Orthorhombic Ti3Mo3Ga4 from first principles

The starting structure is that of Nb3Ga2 (P4/mbm), with Nb replaced by equal parts of Ti and Mo in one ordered arrangement.

Method
PBEsol: plane-wave DFT (GPAW), gave the structure
PET-OMAD-S: machine-learned potential, relaxed for itself
LAK: meta-GGA DFT (VASP), at the PBEsol geometry

Computing times, on virtual CPUs of a shared server
Method | k-points | One run
PBEsol (GPAW) | 10×5×5 | 2 min on 4 CPUs
LAK (VASP) | 10×5×5 | not given
PET-OMAD-S | n/a | under 1 s on 1 CPU
One run is the wall time to compute the 10-atom cell from scratch, at fixed geometry with those k-points, plus any analysis of its bands, orbitals and charges, which differs between methods.

The density of states is a broadened average over interpolated bands, and can be 20% or more from the value at the Fermi level itself.

Structure
The crystal is orthorhombic (Amm2). Its primitive cell in extended XYZ format, in Å:
10
Lattice="3.3789 0 0 0 4.759 4.7512 0 -4.759 4.7512" pbc="T T T"
Ti 0 -2.352 7.112
Ti 0 2.352 7.112
Ti 1.689 0 3.129
Ga 0 0 8.285
Ga 0 1.234 4.743
Ga 0 -1.234 4.743
Ga 0 0 1.243
Mo 1.689 0 6.396
Mo 1.689 3.125 4.751
Mo 1.689 -3.125 4.751

Properties
Property | Method and value
Formation energy (eV/atom) | PBEsol gives −0.321, PET-OMAD-S gives −0.319
Bulk modulus (GPa) | PET-OMAD-S gives 166
Density of states within 0.4 eV of E_F (states/eV per atom) | PBEsol gives 0.50, LAK gives 0.41

Stability
At 0 K, PET-OMAD-S finds no imaginary vibration in a supercell of 20 atoms.